Relaxed structures from a DFT study of interstitial Ag in ZnInGaO4 (R3m)

They can include metastable forms and reference structures, such as a clean host or a free molecule. Learned potentials proposed many of the starting structures, and made any amorphous part.

A periodic cell (AgGa9In9O36Zn9, charge +1), relaxed in r2SCAN:
64
Lattice="-4.966 -8.6013 0 4.966 -8.6013 0 -1.6553 -4.7785 8.5883" pbc="T T T"
Zn -0.18 -11.576 0.113
Zn 1.659 -8.393 0.108
Zn -1.47 -2.968 0.117
O -0.001 -15.29 0.539
O 1.654 -12.465 0.539
O -3.322 -9.56 0.526
O -0.03 -9.539 0.518
O 3.346 -9.534 0.54
O -1.659 -6.679 0.527
O -1.762 -12.498 0.577
O 1.665 -6.562 0.576
O 0.109 -3.885 0.583
O -0.016 -11.478 2.415
O 3.337 -11.482 2.418
O 1.656 -8.581 2.418
O 0.008 -17.193 2.527
Ga 0.006 -15.293 2.507
O 1.652 -14.344 2.527
Ga -1.68 -12.438 2.533
Ga 1.659 -12.43 2.498
O -3.307 -11.457 2.524
Ga -3.307 -9.557 2.495
Ga -0.009 -9.551 2.479
Ga 3.318 -9.555 2.498
O -1.659 -8.598 2.469
Ga -1.653 -6.691 2.496
Ga 1.655 -6.66 2.531
O -0.008 -5.741 2.521
O -1.634 -14.347 2.565
Ga 0.033 -3.84 2.552
O -1.682 -18.182 4.425
O 1.661 -12.387 4.425
O -3.29 -9.565 4.444
O 0.014 -9.566 4.411
O -1.637 -6.703 4.444
O -3.327 -15.308 4.455
O 0.007 -15.293 4.506
O -4.969 -12.421 4.477
O -1.646 -12.402 4.457
In 0.003 -17.257 5.425
In -1.697 -14.312 5.444
In 1.705 -14.308 5.426
In -3.305 -11.458 5.529
In 3.308 -11.466 5.531
In 0.003 -11.438 5.502
In -1.631 -8.615 5.484
In 1.631 -8.618 5.498
In -0.005 -5.741 5.529
O -1.752 -16.317 6.589
O -3.308 -13.379 6.573
O 0.014 -13.262 6.59
O -4.973 -10.5 6.571
O -1.648 -10.505 6.575
O 1.654 -10.51 6.572
O -3.206 -7.701 6.591
O -0.001 -7.653 6.574
O -1.667 -4.776 6.573
Ag 0.005 -15.298 7.552
Zn -3.335 -13.365 8.54
Zn -4.969 -10.528 8.532
Zn -1.67 -10.518 8.528
Zn 1.679 -10.527 8.518
Zn -0.002 -7.631 8.525
Zn -1.643 -4.767 8.533

A periodic cell (AgGa9In9O36Zn9, charge +3, atomic moments summing to 1.9 μB), relaxed in r2SCAN:
64
Lattice="-4.966 -8.6013 0 4.966 -8.6013 0 -1.6553 -4.7785 8.5883" pbc="T T T"
Zn 0.028 -11.489 0.002
Zn -1.658 -8.577 0
Zn 1.629 -2.873 0.001
Zn -1.689 -14.018 0.19
Zn -4.684 -8.751 0.191
Zn 1.385 -8.768 0.188
O -0.02 -15.302 0.516
O 3.314 -9.534 0.516
O 1.669 -6.701 0.496
O 1.649 -12.421 0.596
O -1.668 -6.696 0.574
O 0 -3.815 0.573
O -1.648 -12.234 0.669
O -0.16 -9.66 0.668
O -3.15 -9.65 0.678
O 0.016 -17.21 2.444
O -1.659 -14.32 2.418
O 1.642 -8.61 2.419
O 1.629 -14.353 2.51
O 3.313 -11.437 2.503
Ga -1.648 -6.693 2.543
O 0.028 -5.753 2.454
Ga 0.006 -3.831 2.542
Ga -0.016 -15.297 2.573
Ga -1.664 -12.388 2.623
Ga 1.655 -12.424 2.558
O -3.326 -11.483 2.631
Ga -3.27 -9.581 2.638
Ga -0.035 -9.568 2.623
Ga 3.311 -9.54 2.574
O -1.651 -8.582 2.629
Ga 1.66 -6.696 2.571
O 0.012 -11.476 2.684
O -1.677 -18.114 4.5
O -3.29 -15.306 4.482
O -0.053 -15.295 4.499
O -4.983 -12.471 4.498
O -1.67 -12.49 4.544
O 1.69 -12.443 4.532
O -3.333 -9.545 4.548
O 0.047 -9.51 4.543
O -1.624 -6.654 4.5
In -0.04 -11.443 5.439
In 1.653 -14.392 5.462
In 3.359 -11.439 5.463
In -0.002 -17.201 5.614
In -1.685 -14.356 5.596
In -3.32 -11.474 5.581
In -1.656 -8.593 5.584
In 1.657 -8.568 5.596
In 0.024 -5.748 5.553
O -1.661 -16.244 6.648
O -3.326 -13.39 6.64
O -4.996 -10.524 6.628
O -1.641 -10.523 6.611
O -3.315 -7.612 6.63
O 0 -7.625 6.641
O 0.027 -13.368 6.694
O 1.654 -10.54 6.695
O -1.674 -4.765 6.709
Ag 1.661 -12.424 7.816
Zn -4.944 -10.495 8.583
Zn -1.696 -10.494 8.567
Zn -3.312 -7.675 8.586

A periodic cell (AgGa9In9O36Zn9, charge +2, atomic moments summing to 1 μB), relaxed in r2SCAN:
64
Lattice="-4.966 -8.6013 0 4.966 -8.6013 0 -1.6553 -4.7785 8.5883" pbc="T T T"
Zn -0.2 -11.694 0.112
Zn 1.734 -8.3 0.098
Zn -1.452 -2.996 0.165
O 0.059 -9.59 0.418
O 0.001 -15.295 0.537
O 1.658 -12.49 0.524
O -3.307 -9.558 0.519
O 3.351 -9.532 0.51
O -1.651 -6.696 0.523
O -1.803 -12.511 0.595
O 1.657 -6.509 0.596
O 0.125 -3.895 0.597
O -0.016 -11.479 2.376
O 3.331 -11.478 2.394
O -1.607 -8.631 2.393
O 1.658 -8.576 2.372
O 0.01 -17.204 2.517
Ga 0.005 -15.295 2.505
O 1.662 -14.351 2.527
Ga 1.659 -12.439 2.497
Ga -3.291 -9.554 2.488
Ga 0.028 -9.571 2.492
Ga 3.319 -9.553 2.494
Ga -1.647 -6.711 2.492
O -1.637 -14.343 2.584
Ga -1.691 -12.434 2.551
O -3.312 -11.447 2.551
Ga 1.649 -6.65 2.552
O -0.019 -5.743 2.555
Ga 0.033 -3.84 2.564
O -1.708 -18.174 4.417
O 1.647 -12.368 4.417
O 0.016 -9.561 4.419
O -3.273 -9.523 4.446
O -3.325 -15.327 4.471
O -0.002 -15.291 4.493
O -4.981 -12.414 4.481
O -1.634 -12.386 4.468
O -1.664 -6.74 4.451
In -0.019 -17.255 5.392
In -1.696 -14.305 5.433
In 1.689 -14.29 5.392
In -3.311 -11.452 5.518
In 3.301 -11.461 5.536
In -0.002 -11.427 5.516
In -1.644 -8.607 5.51
In 1.625 -8.614 5.52
In -0.011 -5.74 5.517
O -1.695 -16.302 6.603
O -3.305 -13.381 6.564
O 0.027 -13.296 6.596
O -4.973 -10.489 6.554
O -1.664 -10.483 6.58
O 1.65 -10.504 6.583
O -0.025 -7.651 6.58
O -3.353 -7.621 6.643
O -1.678 -4.782 6.553
Ag -0.017 -15.277 7.691
Zn -6.583 -13.368 8.511
Zn -3.311 -13.381 8.526
Zn -4.956 -10.561 8.513
Zn -1.685 -10.515 8.53
Zn 1.686 -10.528 8.528
Zn -0.011 -7.622 8.531

A periodic cell (AgGa9In9O36Zn9, charge +2, atomic moments summing to 0.9 μB), relaxed in r2SCAN:
64
Lattice="-4.966 -8.6013 0 4.966 -8.6013 0 -1.6553 -4.7785 8.5883" pbc="T T T"
Zn 1.519 -2.67 0.027
Zn -0.248 -5.804 0.114
Ag -0.971 -14.082 0.153
O 1.616 -12.45 0.533
O -1.742 -12.183 0.51
O 3.283 -9.554 0.536
O 0.048 -9.508 0.538
O 1.59 -6.573 0.474
O -0.003 -3.855 0.491
O 0.289 -15.556 0.633
O -3.313 -9.486 0.599
O -1.742 -6.8 0.604
O -1.551 -14.296 2.363
O 3.313 -11.48 2.429
Ga 1.681 -6.628 2.444
Ga -1.675 -12.355 2.521
Ga 1.664 -12.434 2.504
O -3.349 -11.466 2.471
O 0.006 -11.461 2.516
Ga 3.31 -9.568 2.503
Ga 0.03 -9.531 2.49
O 1.686 -8.539 2.492
O -0.025 -5.739 2.455
Ga -0.019 -3.832 2.527
O -0.003 -17.25 2.61
Ga 0.08 -15.358 2.597
O 1.679 -14.333 2.551
Ga -3.314 -9.561 2.563
O -1.65 -8.629 2.56
Ga -1.666 -6.723 2.57
O -3.271 -15.218 4.41
O -1.694 -12.444 4.447
O 0.028 -9.556 4.442
O -1.649 -18.214 4.458
O -0.005 -15.287 4.497
O -4.958 -12.44 4.461
O 1.706 -12.431 4.454
O -3.292 -9.615 4.508
O -1.616 -6.698 4.499
In 0.014 -11.518 5.346
In 1.708 -8.56 5.366
In 0.004 -17.224 5.525
In 1.666 -14.343 5.546
In 3.331 -11.49 5.526
In -1.673 -8.609 5.469
In 0.023 -5.742 5.519
In -1.637 -14.329 5.578
In -3.312 -11.495 5.551
O -1.667 -16.259 6.568
O -3.313 -13.397 6.608
O 0.016 -13.333 6.568
O -4.96 -10.532 6.602
O 1.621 -10.448 6.571
O 0.024 -7.796 6.639
O -3.306 -7.661 6.591
O -1.634 -4.8 6.582
O -1.538 -10.494 6.65
Zn 0.125 -9.786 7.704
Zn -1.617 -16.157 8.519
Zn 0.035 -13.281 8.533
Zn -4.893 -10.522 8.549
Zn -1.685 -4.889 8.517
Zn 1.615 -16.246 8.555
Zn -3.304 -13.436 8.567

A periodic cell (AgGa9In9O36Zn9, charge +3, atomic moments summing to 1.9 μB), relaxed in r2SCAN:
64
Lattice="-4.966 -8.6013 0 4.966 -8.6013 0 -1.6553 -4.7785 8.5883" pbc="T T T"
Zn -0.041 -11.493 0.004
Zn 3.278 -5.79 0.03
Zn 0.047 -17.015 0.151
Zn -3.111 -11.587 0.159
Ag 3.042 -11.553 0.193
O -3.361 -9.626 0.519
O 3.374 -9.446 0.542
O 0.071 -3.861 0.545
O -0.008 -15.213 0.639
O -1.574 -12.526 0.636
O -0.016 -9.603 0.554
O -1.662 -6.729 0.589
O 1.613 -6.708 0.568
O 1.388 -12.674 0.668
O 3.245 -11.511 2.367
O 0.006 -17.223 2.492
O -3.308 -11.517 2.482
Ga -3.329 -9.602 2.548
Ga -0.002 -9.596 2.534
O -1.677 -8.661 2.53
O 1.652 -8.643 2.463
Ga -1.665 -6.743 2.55
Ga 1.641 -6.735 2.547
Ga -0.03 -15.31 2.601
O -1.687 -14.385 2.561
Ga -1.648 -12.487 2.623
Ga 1.563 -12.501 2.629
O -0.027 -11.492 2.572
Ga 3.305 -9.546 2.579
O -0.015 -5.755 2.566
Ga -0.002 -3.856 2.568
O 1.648 -14.399 2.681
O -1.668 -18.234 4.481
O -3.315 -15.383 4.504
O -0.054 -15.378 4.531
O -1.676 -12.467 4.538
O -5.033 -12.396 4.48
O 1.683 -12.402 4.527
O -3.369 -9.609 4.49
O 0.04 -9.591 4.495
O -1.651 -6.755 4.512
In 1.588 -14.342 5.397
In -1.659 -8.719 5.404
In 0.038 -5.74 5.399
In -0.038 -17.263 5.561
In -1.677 -14.383 5.606
In -3.327 -11.507 5.583
In -0.02 -11.499 5.604
In 3.29 -11.489 5.636
In 1.651 -8.655 5.58
O -1.675 -16.311 6.646
O -3.367 -13.424 6.605
O 0.01 -13.429 6.614
O -4.979 -10.549 6.634
O -1.684 -10.519 6.615
O -3.25 -7.633 6.642
O 1.637 -10.54 6.66
O -0.108 -7.639 6.696
O -1.662 -4.916 6.672
Zn -1.651 -6.719 7.545
Zn -3.32 -13.426 8.566
Zn -0.033 -13.393 8.574
Zn -4.957 -10.64 8.563
Zn -1.677 -10.564 8.565

A periodic cell (AgGa9In9O36Zn9, charge +2, atomic moments summing to 0.9 μB), relaxed in r2SCAN:
64
Lattice="-4.966 -8.6013 0 4.966 -8.6013 0 -1.6553 -4.7785 8.5883" pbc="T T T"
Zn -3.177 -5.566 0.018
Zn -1.41 -8.688 0.103
Ag 4.295 -8.371 0.141
O 0.11 -15.092 0.481
O -1.708 -12.385 0.514
O -3.245 -9.458 0.457
O -1.626 -6.727 0.497
O 1.664 -6.729 0.516
O 0.024 -3.858 0.534
O 1.667 -12.372 0.573
O 3.03 -9.858 0.61
O 0.082 -9.677 0.603
O -0.1 -17.188 2.344
O -1.645 -14.343 2.409
Ga -3.336 -9.525 2.432
Ga 0.013 -15.248 2.531
O 1.687 -14.355 2.454
Ga -1.677 -12.426 2.483
Ga 1.638 -12.45 2.534
O -0.015 -11.513 2.521
O -3.322 -11.432 2.463
O -1.633 -8.628 2.465
O 1.644 -8.616 2.52
Ga -1.641 -6.719 2.494
Ga 1.682 -6.72 2.493
O 0.017 -5.777 2.514
Ga 0.019 -3.852 2.486
O 3.312 -11.541 2.637
Ga 0.016 -9.61 2.569
Ga 3.234 -9.64 2.566
O -0.014 -15.329 4.441
O -4.935 -12.471 4.438
O -1.681 -12.488 4.447
O -3.382 -9.528 4.398
O -1.704 -6.724 4.436
O -1.639 -18.15 4.479
O -3.253 -15.323 4.451
O 1.596 -12.497 4.473
O -0.001 -9.589 4.485
In 0.002 -5.821 5.336
In -3.293 -11.468 5.403
In 3.264 -11.489 5.363
In -0.02 -17.226 5.548
In -1.666 -14.367 5.537
In 1.626 -14.38 5.52
In -0.023 -11.505 5.534
In -1.673 -8.629 5.492
In 1.643 -8.622 5.564
O -1.697 -10.532 6.55
O -0.03 -7.633 6.547
O -1.626 -4.754 6.549
O -1.656 -16.271 6.604
O -3.422 -13.358 6.646
O -0.03 -13.422 6.598
O -4.968 -10.695 6.627
O 1.659 -10.554 6.569
O -3.326 -7.691 6.56
Zn -5.084 -12.674 7.668
Zn -0.074 -13.411 8.549
Zn -1.613 -10.531 8.51
Zn 1.621 -10.443 8.53
Zn -3.27 -7.789 8.491
Zn -0.028 -7.568 8.511
Zn -1.671 -16.313 8.563

A periodic cell (AgGa25In25O100Zn25, charge +1), relaxed in r2SCAN:
176
Lattice="-8.2766 -4.7785 8.5883 0 9.557 8.5883 -8.2766 4.7785 -8.5883" pbc="T T T"
Ga -9.923 3.83 -6.067
Ga -6.619 3.828 -6.07
O -8.272 4.783 -6.088
Ga -8.272 6.692 -6.07
O -9.95 3.816 -4.137
O -6.625 3.832 -4.12
O -8.274 6.688 -4.12
In -3.312 1.962 -3.072
In -8.28 4.78 -3.055
In -4.969 4.795 -3.051
In -6.612 7.641 -3.051
In -8.237 10.492 -3.071
In -13.242 1.916 -3.036
In -9.937 1.915 -3.035
In -6.626 1.929 -3.043
In -11.59 4.778 -3.036
In -9.923 7.64 -3.043
O -11.59 2.87 -1.985
O -8.285 2.874 -1.99
O -4.975 2.889 -1.992
O -9.933 5.73 -1.99
O -6.627 5.735 -1.989
O -8.265 8.588 -1.991
Zn -11.589 2.869 -0.015
Zn -8.282 2.871 -0.02
Zn -5.004 2.922 -0.029
Zn -9.933 5.732 -0.02
Zn -6.625 5.734 -0.025
Zn -8.251 8.545 -0.029
Zn -3.311 0.233 0.122
Zn -9.731 11.359 0.128
O -13.244 1.913 0.54
O -9.933 1.912 0.541
O -6.621 1.92 0.543
O -11.589 4.781 0.541
O -8.277 4.781 0.542
O -9.929 7.647 0.542
O -3.312 2.071 0.581
O -4.964 4.81 0.556
O -6.596 7.635 0.556
O -8.141 10.435 0.582
O -3.311 0.038 2.434
O -9.899 11.452 2.431
Ga -8.28 -0.95 2.519
Ga -11.588 -0.944 2.51
Ga -4.973 -0.949 2.52
O -13.244 0.005 2.493
O -9.93 0.005 2.493
O -6.625 0.004 2.494
Ga -13.241 1.914 2.512
Ga -9.934 1.914 2.513
Ga -6.627 1.914 2.519
O -14.896 2.866 2.493
O -11.587 2.869 2.492
O -8.279 2.866 2.493
O -4.983 2.88 2.512
O -1.639 2.88 2.512
Ga -14.889 4.775 2.51
Ga -11.588 4.778 2.512
Ga -8.286 4.775 2.51
Ga -4.977 4.786 2.514
Ga -1.646 4.786 2.515
O -13.239 5.736 2.493
O -9.935 5.735 2.493
O -6.634 5.729 2.509
O -3.311 5.741 2.543
Ga -13.241 7.643 2.518
Ga -9.935 7.642 2.518
Ga -6.621 7.635 2.515
Ga -3.311 7.647 2.518
O -11.587 8.598 2.498
O -8.276 8.582 2.512
O -4.962 8.6 2.54
Ga -11.587 10.505 2.52
Ga -4.956 10.519 2.515
O -6.603 11.478 2.513
Ga -3.312 1.968 2.553
Ga -8.229 10.486 2.553
O -11.589 10.535 4.45
O -4.952 -0.963 4.451
O -11.589 -0.929 4.46
O -8.275 -0.946 4.467
O -13.242 1.916 4.462
O -9.937 1.915 4.463
O -6.628 1.908 4.468
O -3.312 1.911 4.479
O -14.879 4.77 4.46
O -11.59 4.778 4.463
O -8.3 4.769 4.461
O -4.987 4.767 4.462
O -1.638 4.769 4.463
O -13.237 7.647 4.468
O -9.942 7.647 4.468
O -6.643 7.639 4.463
O -3.313 7.649 4.512
O -8.281 10.516 4.479
O -4.969 10.536 4.463
In -8.275 -2.85 5.544
In -9.933 0.016 5.538
In -6.621 0.001 5.534
In -11.589 2.87 5.538
In -8.29 2.861 5.538
In -4.98 2.86 5.545
In -13.232 5.731 5.538
In -9.947 5.731 5.538
In -6.667 5.712 5.517
In -3.313 5.68 5.458
In -14.886 8.599 5.545
In -11.589 8.607 5.533
In -8.294 8.598 5.545
In -5.018 8.632 5.461
In -1.606 8.633 5.46
O -9.925 -1.889 6.596
O -6.618 -1.904 6.598
O -11.589 0.963 6.601
O -8.275 0.955 6.6
O -4.97 0.951 6.599
O -13.24 3.824 6.601
O -9.939 3.823 6.602
O -6.637 3.808 6.598
O -3.313 3.826 6.587
O -5.076 6.63 6.604
O -1.548 6.632 6.606
O -14.878 6.691 6.597
O -11.59 6.698 6.6
O -8.301 6.69 6.598
O -13.238 9.563 6.598
O -9.942 9.562 6.599
O -6.624 9.559 6.588
O -3.311 9.683 6.605
Ag -3.311 7.646 7.564
Zn -9.897 -1.857 8.559
Zn -6.618 -1.908 8.568
Zn -11.587 0.969 8.564
Zn -8.274 0.956 8.564
Zn -4.967 0.954 8.569
Zn -13.235 3.82 8.564
Zn -9.941 3.819 8.565
Zn -6.65 3.766 8.559
Zn -3.312 3.803 8.553
Zn -14.835 6.697 8.559
Zn -11.588 6.694 8.564
Zn -8.343 6.696 8.559
Zn -13.24 9.561 8.568
Zn -9.937 9.56 8.568
Zn -6.646 9.573 8.557
Zn -5.167 6.577 8.714
O -8.28 -2.859 9.13
O -9.934 0.031 9.145
O -6.623 0.002 9.13
O -11.588 2.87 9.149
O -8.304 2.855 9.146
O -4.973 2.869 9.131
O -13.219 5.721 9.145
O -9.958 5.719 9.146
O -3.312 5.708 9.138
O -14.895 8.599 9.131
O -11.589 8.602 9.13
O -8.282 8.598 9.131
O -4.991 8.618 9.136
O -1.631 8.62 9.139
O -6.76 5.657 9.168
O -4.998 6.674 11.02
O -8.265 0.95 11.096
Ga -8.277 2.857 11.103
O -9.937 3.822 11.131
O -6.623 3.804 11.098
Ga -9.943 5.741 11.103
Ga -6.669 5.709 11.14
O -11.588 6.704 11.097
O -8.295 6.7 11.099
O -8.257 2.861 13.05
O -6.62 5.738 13.065
O -9.931 5.76 13.05
O -8.276 4.783 15.175
Zn -8.256 4.794 17.142

A periodic cell (AgGa25In25O100Zn25, charge +3, atomic moments summing to 1.9 μB), relaxed in r2SCAN:
176
Lattice="-8.2766 -4.7785 8.5883 0 9.557 8.5883 -8.2766 4.7785 -8.5883" pbc="T T T"
Ga -9.938 3.823 -6.062
Ga -6.635 3.84 -6.057
O -8.286 4.776 -6.05
Ga -8.273 6.675 -6.057
O -9.959 3.814 -4.113
O -6.66 3.833 -4.086
O -8.294 6.66 -4.085
In -4.968 4.722 -3.142
In -8.327 4.755 -3.05
In -6.678 7.68 -3.141
In -13.246 1.917 -3.042
In -9.949 1.906 -3.049
In -6.639 1.897 -3.033
In -3.294 1.899 -3.036
In -11.606 4.776 -3.048
In -9.959 7.646 -3.031
In -8.285 10.542 -3.031
O -11.593 2.87 -1.977
O -8.287 2.866 -1.98
O -4.966 2.872 -1.999
O -9.942 5.733 -1.979
O -8.278 8.607 -1.996
O -6.612 5.744 -1.901
Ag -4.966 6.696 -0.781
Zn -13.243 0.027 -0.019
Zn -6.624 0 0.014
Zn -3.308 0 0.01
Zn -8.327 2.78 -0.027
Zn -4.964 2.826 -0.041
Zn -14.884 2.862 -0.02
Zn -11.605 2.862 -0.02
Zn -10.036 5.739 -0.026
Zn -8.323 8.632 -0.035
Zn -6.925 5.562 0.161
O -4.964 4.813 0.477
O -6.602 7.64 0.477
O -13.245 1.918 0.593
O -9.973 1.899 0.579
O -6.63 1.937 0.554
O -3.3 1.935 0.553
O -8.485 4.662 0.615
O -11.623 4.755 0.58
O -9.927 7.631 0.553
O -8.258 10.521 0.552
O -4.965 2.913 2.445
O -6.654 5.721 2.38
O -3.277 5.719 2.38
O -8.242 8.585 2.437
O -4.967 8.644 2.379
Ga -8.27 -0.955 2.526
Ga -4.965 -0.952 2.525
Ga -11.573 -0.938 2.53
O -9.921 -0.001 2.536
O -6.619 0.013 2.496
O -3.312 0.013 2.5
Ga -13.243 1.915 2.537
Ga -9.936 1.897 2.53
Ga -6.62 1.918 2.53
Ga -3.311 1.917 2.53
Ga -14.879 4.786 2.532
Ga -11.605 4.786 2.531
O -13.241 5.748 2.538
Ga -9.931 7.647 2.531
Ga -13.243 7.655 2.527
O -11.579 8.601 2.499
Ga -11.587 10.515 2.526
Ga -8.276 10.516 2.53
O -9.926 11.466 2.5
O -13.242 0.006 2.598
O -8.287 2.843 2.566
O -1.645 2.843 2.561
O -14.897 2.87 2.599
O -11.589 2.869 2.598
Ga -8.342 4.744 2.588
Ga -1.588 4.744 2.588
Ga -4.965 4.795 2.556
O -9.961 5.741 2.564
Ga -6.612 7.645 2.559
Ga -3.318 7.646 2.552
Ga -4.965 10.597 2.588
O -6.64 11.495 2.56
O -8.253 -0.966 4.474
O -4.968 -0.956 4.469
O -11.551 -0.944 4.502
O -13.245 1.916 4.545
O -9.919 1.881 4.502
O -6.594 1.924 4.477
O -3.339 1.926 4.477
O -14.875 4.812 4.505
O -11.614 4.812 4.504
O -8.258 4.796 4.499
O -4.967 4.819 4.467
O -1.674 4.794 4.5
O -6.593 7.634 4.468
O -3.343 7.633 4.464
O -13.245 7.679 4.475
O -9.911 7.671 4.477
O -11.595 10.521 4.469
O -8.283 10.488 4.476
O -4.967 10.497 4.499
In -11.535 2.902 5.446
In -8.262 -2.873 5.54
In -9.884 -0.024 5.537
In -6.605 -0.004 5.54
In -13.244 5.795 5.538
In -14.902 8.625 5.542
In -11.588 8.625 5.539
In -8.253 2.866 5.552
In -4.967 2.876 5.572
In -6.615 5.744 5.607
In -3.318 5.744 5.603
In -9.926 5.764 5.553
In -8.275 8.605 5.576
In -4.966 8.599 5.606
In -1.659 8.604 5.569
O -9.923 -1.911 6.609
O -6.621 -1.909 6.612
O -8.269 0.955 6.608
O -4.968 0.957 6.616
O -9.933 3.828 6.589
O -6.617 3.826 6.625
O -3.318 3.827 6.625
O -14.898 6.706 6.61
O -11.589 6.706 6.608
O -8.277 6.701 6.626
O -4.965 6.696 6.643
O -1.658 6.703 6.625
O -13.245 9.566 6.612
O -9.938 9.564 6.615
O -6.626 9.558 6.626
O -3.306 9.558 6.623
O -11.6 0.969 6.687
O -13.244 3.808 6.69
Zn -9.89 3.853 8.546
Zn -9.882 -1.999 8.563
Zn -8.171 0.961 8.561
Zn -4.967 0.96 8.577
Zn -6.618 3.827 8.6
Zn -3.323 3.829 8.6
Zn -8.273 6.701 8.602
Zn -4.966 6.694 8.62
Zn -1.663 6.702 8.599
Zn -14.953 6.785 8.564
Zn -11.533 6.785 8.56
Zn -9.932 9.561 8.575
Zn -11.276 0.792 8.745
Zn -13.255 4.18 8.753
O -11.604 2.862 9.07
O -8.289 2.852 9.141
O -4.969 2.861 9.149
O -9.955 5.739 9.142
O -6.629 5.733 9.144
O -3.303 5.734 9.145
O -8.286 8.611 9.148
O -4.965 8.614 9.144
O -1.648 8.612 9.149
O -8.236 -2.881 9.169
O -9.721 -0.117 9.202
O -6.586 -0.025 9.17
O -13.241 5.983 9.202
O -14.893 8.653 9.168
O -11.595 8.651 9.168
O -9.963 3.807 11.036
O -8.246 0.964 11.15
Ga -8.278 2.869 11.119
O -6.629 3.822 11.086
Ga -9.933 5.737 11.118
Ga -6.622 5.736 11.114
O -8.282 6.688 11.084
O -4.966 6.693 11.078
O -11.567 6.718 11.153
O -8.298 2.89 13.066
O -9.926 5.712 13.065
O -6.618 5.741 13.057
O -8.276 4.785 15.204
Zn -8.278 4.782 17.164

A periodic cell (AgGa25In25O100Zn25, charge +2, atomic moments summing to 0.9 μB), relaxed in r2SCAN:
176
Lattice="-8.2766 -4.7785 8.5883 0 9.557 8.5883 -8.2766 4.7785 -8.5883" pbc="T T T"
Ga -9.926 3.831 -6.051
Ga -6.618 3.833 -6.058
O -8.284 4.784 -6.097
Ga -8.276 6.699 -6.056
O -9.958 3.816 -4.13
O -6.632 3.846 -4.11
O -8.276 6.688 -4.104
In -3.312 1.98 -3.059
In -13.235 1.919 -3.002
In -9.938 1.919 -3.007
In -6.626 1.942 -3.034
In -11.586 4.775 -3.002
In -8.279 4.786 -3.034
In -4.969 4.808 -3.045
In -9.924 7.639 -3.03
In -6.616 7.65 -3.041
In -8.253 10.505 -3.039
O -11.585 2.87 -1.959
O -8.283 2.881 -1.975
O -4.972 2.9 -1.982
O -9.93 5.732 -1.97
O -6.625 5.748 -1.974
O -8.281 8.614 -1.973
Zn -13.231 0.01 0.002
Zn -9.931 0.005 -0.002
Zn -11.586 2.87 0.016
Zn -8.277 2.87 -0.002
Zn -5.014 2.948 -0.027
Zn -9.929 5.72 0.003
Zn -6.625 5.74 -0.013
Zn -11.589 8.538 -0.03
Zn -8.243 8.53 -0.016
Zn -3.236 0.334 0.12
Zn -9.717 11.311 0.19
O -6.603 1.91 0.546
O -13.25 1.917 0.554
O -9.926 1.912 0.552
O -3.306 2.139 0.605
O -11.592 4.786 0.556
O -8.268 4.779 0.558
O -4.961 4.825 0.574
O -9.922 7.645 0.559
O -6.591 7.638 0.575
O -8.117 10.419 0.602
O -6.575 -0.02 2.432
O -3.311 0.045 2.394
O -9.903 11.453 2.413
Ga -8.266 -0.952 2.521
Ga -4.943 -0.965 2.538
Ga -11.583 -0.942 2.523
O -13.243 0.007 2.501
O -9.917 0.003 2.496
Ga -13.242 1.917 2.526
Ga -9.929 1.914 2.522
Ga -6.616 1.908 2.522
O -14.9 2.87 2.505
O -11.584 2.869 2.494
O -8.267 2.861 2.498
O -4.983 2.888 2.542
Ga -14.897 4.779 2.53
Ga -11.588 4.779 2.527
Ga -8.28 4.774 2.525
Ga -4.979 4.792 2.526
Ga -1.647 4.797 2.532
O -13.243 5.735 2.506
O -9.932 5.732 2.505
O -6.632 5.735 2.528
Ga -13.248 7.64 2.536
Ga -9.932 7.637 2.533
Ga -6.62 7.637 2.53
Ga -3.314 7.654 2.534
O -11.591 8.592 2.51
O -8.274 8.581 2.549
Ga -11.589 10.494 2.541
Ga -4.956 10.525 2.528
O -6.604 11.483 2.543
Ga -3.311 1.982 2.577
O -1.639 2.896 2.562
O -3.313 5.746 2.584
O -4.966 8.607 2.572
Ga -8.223 10.484 2.58
O -4.937 -0.967 4.46
O -11.584 -0.913 4.471
O -8.248 -0.927 4.466
O -13.243 1.927 4.473
O -9.937 1.922 4.469
O -6.626 1.883 4.468
O -3.313 1.899 4.494
O -14.891 4.779 4.481
O -11.595 4.78 4.475
O -8.299 4.767 4.474
O -5.006 4.77 4.483
O -1.635 4.797 4.503
O -13.241 7.65 4.489
O -9.946 7.648 4.484
O -6.636 7.631 4.491
O -3.321 7.66 4.536
O -11.59 10.542 4.46
O -8.288 10.525 4.497
O -4.961 10.552 4.484
In -9.926 0.027 5.537
In -11.591 2.876 5.549
In -8.289 2.861 5.538
In -9.951 5.731 5.547
In -6.668 5.715 5.537
In -3.335 5.683 5.454
In -5.013 8.645 5.465
In -1.624 8.665 5.458
In -8.269 -2.832 5.551
In -6.614 0.002 5.564
In -4.985 2.852 5.553
In -13.24 5.735 5.55
In -14.886 8.605 5.559
In -11.59 8.604 5.553
In -8.296 8.599 5.557
O -9.919 -1.876 6.603
O -6.614 -1.9 6.62
O -11.586 0.97 6.611
O -8.275 0.962 6.614
O -4.968 0.951 6.621
O -13.246 3.83 6.616
O -9.936 3.825 6.613
O -6.635 3.809 6.607
O -3.319 3.822 6.593
O -5.013 6.646 6.645
O -14.909 6.695 6.617
O -11.596 6.694 6.617
O -8.294 6.688 6.611
O -13.236 9.564 6.617
O -9.942 9.562 6.614
O -6.62 9.564 6.593
O -3.294 9.662 6.631
O -1.699 6.715 6.68
Ag -3.339 7.669 7.746
Zn -8.238 -4.751 8.556
Zn -6.619 -1.901 8.594
Zn -9.881 -1.82 8.556
Zn -4.973 0.948 8.595
Zn -11.589 0.983 8.569
Zn -8.279 0.961 8.574
Zn -6.67 3.736 8.561
Zn -13.234 3.825 8.574
Zn -9.948 3.822 8.571
Zn -14.825 6.702 8.575
Zn -11.592 6.7 8.578
Zn -8.362 6.694 8.566
Zn -6.632 9.566 8.552
Zn -5.19 6.447 8.731
O -4.916 8.575 9.048
O -8.294 -2.853 9.144
O -6.636 0.009 9.149
O -4.988 2.873 9.149
O -3.314 5.677 9.143
O -14.898 8.601 9.143
O -11.583 8.605 9.145
O -8.263 8.592 9.133
O -1.636 8.617 9.12
O -9.94 0.049 9.166
O -11.591 2.876 9.173
O -8.319 2.855 9.169
O -6.804 5.621 9.193
O -13.22 5.723 9.162
O -9.966 5.717 9.163
O -4.999 6.674 10.989
O -8.271 0.957 11.125
Ga -8.286 2.858 11.123
Ga -9.946 5.748 11.114
O -11.59 6.709 11.114
O -8.296 6.702 11.125
O -9.938 3.829 11.169
O -6.635 3.799 11.153
Ga -6.679 5.704 11.167
O -8.284 2.85 13.094
O -9.935 5.787 13.066
O -6.609 5.75 13.083
O -8.278 4.796 15.18
